Crystal record: Ni4GaAs3 (P-6m2)

Ni4GaAs3 was derived from Ni4AlAs3 (P-6m2) by replacing Al by Ga.

Structure relaxed by r2SCAN in our DFT code. Also run on that structure: the hybrid HSE06 (our DFT code) and the hybrid HSE12s+SOC (our DFT code). Relaxed separately: PBEsol (our DFT code).

Computing times, on virtual CPUs of a shared AMD EPYC server
Method | k-points | One run
r2SCAN (our DFT code) | 12×12×4 | 76 s on 1 CPU
r2SCAN (GPAW) | 12×12×4 | not given
PBEsol (our DFT code) | 12×12×4 | 47 s on 1 CPU
SCAN+rVV10 (VASP) | 12×12×4 | not given
r2SCAN (our DFT code, second run) | 12×12×4 | 2.6 min on 2 CPUs
HSE06 (our DFT code) | 10×10×3 | 59 s on 6 CPUs
HSE12s+SOC (our DFT code) | 10×10×3 | 3.7 min on 16 CPUs
PBEsol+DMFT (w2dynamics) | 14×14×4 | not given
One run is the wall time to compute the 8-atom cell from scratch, at fixed geometry with those k-points, plus any analysis of its bands, orbitals and charges, which differs between methods. DMFT's k-points and times are for primitive cells, which can have fewer atoms, and one run covers its bands and all the iterations of its loop.

The properties listed below are for a state with no moment on Ni. HSE06 tends to make a metal's bands too wide and its moments too large, so a GGA is often nearer to measurement. HSE12s+SOC tends to make a metal's bands too wide and its moments too large, so a GGA is often nearer to measurement. HSE12s is a refit of the screened hybrid HSE06, with more exact exchange of half the range. The density of states is a broadened average over interpolated bands, and can be 20% or more from the value at the Fermi level itself.

Property | Method and value
Formation energy (eV/atom) | r2SCAN gives −0.308, PBEsol gives −0.340
Volume per atom (Å³) | r2SCAN gives 13.95, PBEsol gives 13.75
Bulk modulus (GPa) | PBEsol gives 154
Density of states at E_F (states/eV per atom) | r2SCAN gives 0.53, HSE06 gives 0.32, PBEsol gives 0.57, HSE12s+SOC gives 0.30
Shear modulus (GPa) | PBEsol gives 53
Debye temperature from elasticity (K) | PBEsol gives 361
Highest phonon at Γ (cm⁻¹) | PBEsol gives 308

It has no band gap in r2SCAN. It has none in HSE06 or HSE12s+SOC either. Dynamical mean-field theory (PBEsol+DMFT in w2dynamics; U = 8.5 eV and J = 0.93 eV on Ni d; a static U of 2 eV on As p) describes the paramagnet at 600 K. Such results depend on U and J, and some true Mott insulators stay metals. The paramagnet is a Fermi liquid. It has a mass enhancement of 1.2 and no large unscreened d moment.

At 0 K, the machine-learned potential PET-OMat-S finds no imaginary vibration in a supercell of 32 atoms.

The crystal is hexagonal (P-6m2). Its primitive cell in extended XYZ format, in Å:
8
Lattice="3.5969 0 0 -1.7985 3.115 0 0 0 9.9632" pbc="T T T"
Ga 0 2.077 0
Ni 0 0 1.268
Ni 0 0 8.695
Ni 0 0 3.727
Ni 0 0 6.236
As 0 2.077 4.982
As 1.798 1.038 2.424
As 1.798 1.038 7.539